Relaxed structures: InAgP2O6

In InAgP2O6, every Ag atom was replaced by Li or Au. Each began in the structure of InAgP2O6, and the atoms and the lattice relaxed within its symmetry.

InAuP2O6 (C2), unstable to distortion according to a learned potential, relaxed in PBE+D3(BJ) (VASP):
{"group": "C2", "cell": {"a": 5.329, "b": 9.272, "c": 5.72, "beta": 110.79}, "sites": [["Au", "2a", 0, 0.3233, 0], ["In", "2a", 0, 0.6757, 0], ["O", "4c", 0.1777, 0.847, 0.2855], ["O", "4c", 0.2026, 0.0287, 0.75], ["O", "4c", 0.2307, 0.6255, 0.7294], ["P", "4c", 0.0641, 0.9993, 0.1986]]}

InAuP2O6 (C2), held on the lattice of InAgP2O6, relaxed in PBE+D3(BJ) (VASP):
{"group": "C2", "cell": {"a": 5.33, "b": 9.21, "c": 5.622, "beta": 108.15}, "sites": [["Au", "2a", 0, 0.3303, 0], ["In", "2a", 0, 0.6699, 0], ["O", "4c", 0.1779, 0.8454, 0.2776], ["O", "4c", 0.1963, 0.0301, 0.7363], ["O", "4c", 0.2306, 0.625, 0.7336], ["P", "4c", 0.0641, 0.9994, 0.1992]]}
